Relaxed structures: Sc3GaN4

A uniaxial stress strained Sc3GaN4 along [11-20]. Positive strain is tensile. Indices refer to the conventional cell of the ordered crystal (R-3m). On the cubic axes of the simpler crystal in which Sc and Ga aren't told apart, [11-20] is of the type <110>. The atoms and the rest of the lattice relaxed, so that the only stress is the imposed one.

Sc3GaN4 (R-3m), relaxed in PBEsol (VASP):
{"group": "R-3m", "cell": {"a": 3.137, "c": 60.511}, "sites": [["Ga", "6c", 0, 0, 0.3738], ["N", "6c", 0, 0, 0.06], ["N", "6c", 0, 0, 0.1881], ["N", "6c", 0, 0, 0.3123], ["N", "6c", 0, 0, 0.4357], ["Sc", "3a", 0, 0, 0], ["Sc", "3b", 0, 0, 0.5], ["Sc", "6c", 0, 0, 0.1238], ["Sc", "6c", 0, 0, 0.2524]]}

Sc3GaN4 (R-3m), +0.75% uniaxial strain along [11-20], relaxed in PBEsol (VASP):
{"group": "C2/m", "cell": {"a": 5.42, "b": 3.161, "c": 20.221, "beta": 94.88}, "sites": [["Ga", "4i", 0.1242, 0.5, 0.8785], ["N", "4i", 0.0612, 0.5, 0.6928], ["N", "4i", 0.0648, 0, 0.1799], ["N", "4i", 0.1869, 0.5, 0.0629], ["N", "4i", 0.1871, 0, 0.5643], ["Sc", "2a", 0, 0, 0], ["Sc", "2d", 0, 0.5, 0.5], ["Sc", "4i", 0.1258, 0, 0.3715], ["Sc", "4i", 0.2487, 0, 0.7573]]}

Sc3GaN4 (R-3m), +1.5% uniaxial strain along [11-20], relaxed in PBEsol (VASP):
{"group": "C2/m", "cell": {"a": 5.407, "b": 3.184, "c": 20.193, "beta": 94.62}, "sites": [["Ga", "4i", 0.1218, 0.5, 0.8784], ["N", "4i", 0.0581, 0.5, 0.6928], ["N", "4i", 0.0698, 0, 0.18], ["N", "4i", 0.186, 0, 0.5643], ["N", "4i", 0.1861, 0.5, 0.0629], ["Sc", "2a", 0, 0, 0], ["Sc", "2d", 0, 0.5, 0.5], ["Sc", "4i", 0.1279, 0, 0.3715], ["Sc", "4i", 0.2446, 0, 0.7573]]}

Sc3GaN4 (R-3m), +2.25% uniaxial strain along [11-20], relaxed in PBEsol (VASP):
{"group": "C2/m", "cell": {"a": 5.395, "b": 3.208, "c": 20.167, "beta": 94.35}, "sites": [["Ga", "4i", 0.1194, 0.5, 0.8784], ["N", "4i", 0.0548, 0.5, 0.6928], ["N", "4i", 0.075, 0, 0.1801], ["N", "4i", 0.1849, 0, 0.5642], ["N", "4i", 0.1854, 0.5, 0.0628], ["Sc", "2a", 0, 0, 0], ["Sc", "2d", 0, 0.5, 0.5], ["Sc", "4i", 0.1301, 0, 0.3715], ["Sc", "4i", 0.2405, 0, 0.7572]]}

Sc3GaN4 (R-3m), +2.25% uniaxial strain along [11-20], other dimensions held, relaxed in PBEsol (VASP):
{"group": "C2/m", "cell": {"a": 5.433, "b": 3.208, "c": 20.251, "beta": 95.13}, "sites": [["Ga", "4i", 0.1231, 0.5, 0.8784], ["N", "4i", 0.0597, 0.5, 0.6928], ["N", "4i", 0.0673, 0, 0.1801], ["N", "4i", 0.1864, 0.5, 0.0628], ["N", "4i", 0.1866, 0, 0.5643], ["Sc", "2a", 0, 0, 0], ["Sc", "2d", 0, 0.5, 0.5], ["Sc", "4i", 0.1267, 0, 0.3715], ["Sc", "4i", 0.2472, 0, 0.7573]]}
